Relaxed structures: ZrTiCu2Si4

In ZrTiCu2Si4, every Cu atom was replaced by Zn, Pd or Ag. Each began in the structure of ZrTiCu2Si4, and the atoms and the lattice relaxed within its symmetry.

ZrTiCu2Si4 (P4mm), relaxed in vdW-DF3-opt2 (Quantum ESPRESSO):
{"group": "P4mm", "cell": {"a": 3.636, "c": 8.782}, "sites": [["Cu", "2c", 0, 0.5, 0.7194], ["Si", "1a", 0, 0, 0.5382], ["Si", "1b", 0.5, 0.5, 0.897], ["Si", "2c", 0, 0.5, 0.2433], ["Ti", "1b", 0.5, 0.5, 0.4663], ["Zr", "1a", 0, 0, 0.9995]]}

ZrTiCu2Si4 (P4mm), relaxed in BLYP (VASP):
{"group": "P4mm", "cell": {"a": 3.699, "c": 9.121}, "sites": [["Cu", "2c", 0, 0.5, 0.7196], ["Si", "1a", 0, 0, 0.5422], ["Si", "1b", 0.5, 0.5, 0.8952], ["Si", "2c", 0, 0.5, 0.2425], ["Ti", "1b", 0.5, 0.5, 0.4621], ["Zr", "1a", 0, 0, 0.0025]]}

ZrTiCu2Si4 (P4mm), relaxed in r2SCAN+SOC (our DFT code):
{"group": "P4mm", "cell": {"a": 3.628, "c": 8.826}, "sites": [["Cu", "2c", 0, 0.5, 0.7184], ["Si", "1a", 0, 0, 0.54], ["Si", "1b", 0.5, 0.5, 0.8922], ["Si", "2c", 0, 0.5, 0.2448], ["Ti", "1b", 0.5, 0.5, 0.4669], ["Zr", "1a", 0, 0, 0.0007]]}

ZrTiCu2Si4 (P4mm), relaxed in HSE03 (our DFT code):
{"group": "P4mm", "cell": {"a": 3.631, "c": 8.81}, "sites": [["Cu", "2c", 0, 0.5, 0.7189], ["Si", "1a", 0, 0, 0.536], ["Si", "1b", 0.5, 0.5, 0.8973], ["Si", "2c", 0, 0.5, 0.2443], ["Ti", "1b", 0.5, 0.5, 0.4657], ["Zr", "1a", 0, 0, 0.0008]]}

ZrTiCu2Si4 (P4mm), relaxed in HSE06 (our DFT code):
{"group": "P4mm", "cell": {"a": 3.628, "c": 8.806}, "sites": [["Cu", "2c", 0, 0.5, 0.7189], ["Si", "1a", 0, 0, 0.536], ["Si", "1b", 0.5, 0.5, 0.8971], ["Si", "2c", 0, 0.5, 0.2444], ["Ti", "1b", 0.5, 0.5, 0.4658], ["Zr", "1a", 0, 0, 0.0009]]}

ZrTiCu2Si4 (P4mm), relaxed in LDA (CP2K):
{"group": "P4mm", "cell": {"a": 3.591, "c": 8.664}, "sites": [["Cu", "2c", 0, 0.5, 0.7192], ["Si", "1a", 0, 0, 0.5383], ["Si", "1b", 0.5, 0.5, 0.8965], ["Si", "2c", 0, 0.5, 0.2435], ["Ti", "1b", 0.5, 0.5, 0.4668], ["Zr", "1a", 0, 0, 0.9994]]}

ZrTiZn2Si4 (P4mm), relaxed in PBEsol (our DFT code):
{"group": "P4mm", "cell": {"a": 3.668, "c": 8.744}, "sites": [["Si", "1a", 0, 0, 0.5121], ["Si", "1b", 0.5, 0.5, 0.9239], ["Si", "2c", 0, 0.5, 0.2418], ["Ti", "1b", 0.5, 0.5, 0.464], ["Zn", "2c", 0, 0.5, 0.7206], ["Zr", "1a", 0, 0, 0.0016]]}

ZrTiZn2Si4 (P4mm), relaxed in BLYP (VASP):
{"group": "P4mm", "cell": {"a": 3.754, "c": 9.28}, "sites": [["Si", "1a", 0, 0, 0.5206], ["Si", "1b", 0.5, 0.5, 0.9194], ["Si", "2c", 0, 0.5, 0.2405], ["Ti", "1b", 0.5, 0.5, 0.4563], ["Zn", "2c", 0, 0.5, 0.7213], ["Zr", "1a", 0, 0, 0.0064]]}

ZrTiZn2Si4 (P4mm), relaxed in r2SCAN+SOC (our DFT code):
{"group": "P4mm", "cell": {"a": 3.684, "c": 8.857}, "sites": [["Si", "1a", 0, 0, 0.5162], ["Si", "1b", 0.5, 0.5, 0.9187], ["Si", "2c", 0, 0.5, 0.2425], ["Ti", "1b", 0.5, 0.5, 0.4632], ["Zn", "2c", 0, 0.5, 0.7203], ["Zr", "1a", 0, 0, 0.0026]]}

ZrTiZn2Si4 (P4mm), relaxed in HSE03 (our DFT code):
{"group": "P4mm", "cell": {"a": 3.686, "c": 8.883}, "sites": [["Si", "1a", 0, 0, 0.5121], ["Si", "1b", 0.5, 0.5, 0.9249], ["Si", "2c", 0, 0.5, 0.2415], ["Ti", "1b", 0.5, 0.5, 0.461], ["Zn", "2c", 0, 0.5, 0.721], ["Zr", "1a", 0, 0, 0.0033]]}

ZrTiZn2Si4 (P4mm), relaxed in HSE06 (our DFT code):
{"group": "P4mm", "cell": {"a": 3.682, "c": 8.876}, "sites": [["Si", "1a", 0, 0, 0.5124], ["Si", "1b", 0.5, 0.5, 0.9248], ["Si", "2c", 0, 0.5, 0.2414], ["Ti", "1b", 0.5, 0.5, 0.461], ["Zn", "2c", 0, 0.5, 0.721], ["Zr", "1a", 0, 0, 0.0033]]}

ZrTiPd2Si4 (P4mm), relaxed in PBEsol (our DFT code):
{"group": "P4mm", "cell": {"a": 3.73, "c": 8.7}, "sites": [["Pd", "2c", 0, 0.5, 0.7198], ["Si", "1a", 0, 0, 0.5283], ["Si", "1b", 0.5, 0.5, 0.91], ["Si", "2c", 0, 0.5, 0.2425], ["Ti", "1b", 0.5, 0.5, 0.462], ["Zr", "1a", 0, 0, 0.0012]]}

ZrTiPd2Si4 (P4mm), relaxed in BLYP (VASP):
{"group": "P4mm", "cell": {"a": 3.832, "c": 9.106}, "sites": [["Pd", "2c", 0, 0.5, 0.7201], ["Si", "1a", 0, 0, 0.538], ["Si", "1b", 0.5, 0.5, 0.9032], ["Si", "2c", 0, 0.5, 0.2417], ["Ti", "1b", 0.5, 0.5, 0.4554], ["Zr", "1a", 0, 0, 0.0061]]}

ZrTiPd2Si4 (P4mm), relaxed in r2SCAN+SOC (our DFT code):
{"group": "P4mm", "cell": {"a": 3.746, "c": 8.831}, "sites": [["Pd", "2c", 0, 0.5, 0.7192], ["Si", "1a", 0, 0, 0.5317], ["Si", "1b", 0.5, 0.5, 0.9051], ["Si", "2c", 0, 0.5, 0.2436], ["Ti", "1b", 0.5, 0.5, 0.4607], ["Zr", "1a", 0, 0, 0.0032]]}

ZrTiPd2Si4 (P4mm), relaxed in HSE03 (our DFT code):
{"group": "P4mm", "cell": {"a": 3.739, "c": 8.787}, "sites": [["Pd", "2c", 0, 0.5, 0.7193], ["Si", "1a", 0, 0, 0.5305], ["Si", "1b", 0.5, 0.5, 0.9073], ["Si", "2c", 0, 0.5, 0.2431], ["Ti", "1b", 0.5, 0.5, 0.4614], ["Zr", "1a", 0, 0, 0.0021]]}

ZrTiPd2Si4 (P4mm), relaxed in HSE06 (our DFT code):
{"group": "P4mm", "cell": {"a": 3.737, "c": 8.778}, "sites": [["Pd", "2c", 0, 0.5, 0.7193], ["Si", "1a", 0, 0, 0.5307], ["Si", "1b", 0.5, 0.5, 0.9074], ["Si", "2c", 0, 0.5, 0.2432], ["Ti", "1b", 0.5, 0.5, 0.4614], ["Zr", "1a", 0, 0, 0.002]]}

ZrTiAg2Si4 (P4mm), relaxed in PBEsol (our DFT code):
{"group": "P4mm", "cell": {"a": 3.726, "c": 9.064}, "sites": [["Ag", "2c", 0, 0.5, 0.7205], ["Si", "1a", 0, 0, 0.5099], ["Si", "1b", 0.5, 0.5, 0.9307], ["Si", "2c", 0, 0.5, 0.2415], ["Ti", "1b", 0.5, 0.5, 0.4522], ["Zr", "1a", 0, 0, 0.0093]]}

ZrTiAg2Si4 (P4mm), relaxed in vdW-DF3-opt2 (Quantum ESPRESSO):
{"group": "P4mm", "cell": {"a": 3.751, "c": 9.172}, "sites": [["Ag", "2c", 0, 0.5, 0.7207], ["Si", "1a", 0, 0, 0.5097], ["Si", "1b", 0.5, 0.5, 0.9319], ["Si", "2c", 0, 0.5, 0.2411], ["Ti", "1b", 0.5, 0.5, 0.4513], ["Zr", "1a", 0, 0, 0.0099]]}

ZrTiAg2Si4 (P4mm), relaxed in BLYP (VASP):
{"group": "P4mm", "cell": {"a": 3.816, "c": 9.579}, "sites": [["Ag", "2c", 0, 0.5, 0.7208], ["Si", "1a", 0, 0, 0.5111], ["Si", "1b", 0.5, 0.5, 0.9323], ["Si", "2c", 0, 0.5, 0.2408], ["Ti", "1b", 0.5, 0.5, 0.4459], ["Zr", "1a", 0, 0, 0.0138]]}

ZrTiAg2Si4 (P4mm), relaxed in r2SCAN+SOC (our DFT code):
{"group": "P4mm", "cell": {"a": 3.738, "c": 9.225}, "sites": [["Ag", "2c", 0, 0.5, 0.7199], ["Si", "1a", 0, 0, 0.5104], ["Si", "1b", 0.5, 0.5, 0.9281], ["Si", "2c", 0, 0.5, 0.2427], ["Ti", "1b", 0.5, 0.5, 0.4513], ["Zr", "1a", 0, 0, 0.0113]]}

ZrTiAg2Si4 (P4mm), relaxed in HSE03 (our DFT code):
{"group": "P4mm", "cell": {"a": 3.737, "c": 9.203}, "sites": [["Ag", "2c", 0, 0.5, 0.7203], ["Si", "1a", 0, 0, 0.5073], ["Si", "1b", 0.5, 0.5, 0.9326], ["Si", "2c", 0, 0.5, 0.2421], ["Ti", "1b", 0.5, 0.5, 0.4504], ["Zr", "1a", 0, 0, 0.0111]]}

ZrTiAg2Si4 (P4mm), relaxed in HSE06 (our DFT code):
{"group": "P4mm", "cell": {"a": 3.734, "c": 9.2}, "sites": [["Ag", "2c", 0, 0.5, 0.7203], ["Si", "1a", 0, 0, 0.5074], ["Si", "1b", 0.5, 0.5, 0.9323], ["Si", "2c", 0, 0.5, 0.2422], ["Ti", "1b", 0.5, 0.5, 0.4505], ["Zr", "1a", 0, 0, 0.0111]]}

ZrTiAg2Si4 (P4mm), relaxed in LDA (CP2K):
{"group": "P4mm", "cell": {"a": 3.703, "c": 9.014}, "sites": [["Ag", "2c", 0, 0.5, 0.7203], ["Si", "1a", 0, 0, 0.5106], ["Si", "1b", 0.5, 0.5, 0.9307], ["Si", "2c", 0, 0.5, 0.2414], ["Ti", "1b", 0.5, 0.5, 0.4522], ["Zr", "1a", 0, 0, 0.0094]]}

ZrTiZn2Si4 (P4mm), held on the lattice of ZrTiCu2Si4, relaxed in r2SCAN (our DFT code):
{"group": "P4mm", "cell": {"a": 3.628, "c": 8.829}, "sites": [["Si", "1a", 0, 0, 0.5145], ["Si", "1b", 0.5, 0.5, 0.919], ["Si", "2c", 0, 0.5, 0.2428], ["Ti", "1b", 0.5, 0.5, 0.4639], ["Zn", "2c", 0, 0.5, 0.7201], ["Zr", "1a", 0, 0, 0.0031]]}

ZrTiZn2Si4 (P4mm), held on the lattice of ZrTiCu2Si4, relaxed in PBEsol (our DFT code):
{"group": "P4mm", "cell": {"a": 3.616, "c": 8.709}, "sites": [["Si", "1a", 0, 0, 0.5108], ["Si", "1b", 0.5, 0.5, 0.9241], ["Si", "2c", 0, 0.5, 0.2419], ["Ti", "1b", 0.5, 0.5, 0.4646], ["Zn", "2c", 0, 0.5, 0.7205], ["Zr", "1a", 0, 0, 0.0019]]}

ZrTiZn2Si4 (P4mm), held on the lattice of ZrTiCu2Si4, relaxed in BLYP (VASP):
{"group": "P4mm", "cell": {"a": 3.7, "c": 9.121}, "sites": [["Si", "1a", 0, 0, 0.5179], ["Si", "1b", 0.5, 0.5, 0.9203], ["Si", "2c", 0, 0.5, 0.241], ["Ti", "1b", 0.5, 0.5, 0.4586], ["Zn", "2c", 0, 0.5, 0.7209], ["Zr", "1a", 0, 0, 0.0055]]}

ZrTiZn2Si4 (P4mm), held on the lattice of ZrTiCu2Si4, relaxed in r2SCAN+SOC (our DFT code):
{"group": "P4mm", "cell": {"a": 3.628, "c": 8.826}, "sites": [["Si", "1a", 0, 0, 0.5145], ["Si", "1b", 0.5, 0.5, 0.919], ["Si", "2c", 0, 0.5, 0.2428], ["Ti", "1b", 0.5, 0.5, 0.4639], ["Zn", "2c", 0, 0.5, 0.7201], ["Zr", "1a", 0, 0, 0.003]]}

ZrTiZn2Si4 (P4mm), held on the lattice of ZrTiCu2Si4, relaxed in HSE03 (our DFT code):
{"group": "P4mm", "cell": {"a": 3.631, "c": 8.81}, "sites": [["Si", "1a", 0, 0, 0.5107], ["Si", "1b", 0.5, 0.5, 0.9253], ["Si", "2c", 0, 0.5, 0.2417], ["Ti", "1b", 0.5, 0.5, 0.462], ["Zn", "2c", 0, 0.5, 0.7208], ["Zr", "1a", 0, 0, 0.0033]]}

ZrTiZn2Si4 (P4mm), held on the lattice of ZrTiCu2Si4, relaxed in HSE06 (our DFT code):
{"group": "P4mm", "cell": {"a": 3.628, "c": 8.806}, "sites": [["Si", "1a", 0, 0, 0.5109], ["Si", "1b", 0.5, 0.5, 0.9252], ["Si", "2c", 0, 0.5, 0.2416], ["Ti", "1b", 0.5, 0.5, 0.462], ["Zn", "2c", 0, 0.5, 0.7209], ["Zr", "1a", 0, 0, 0.0032]]}
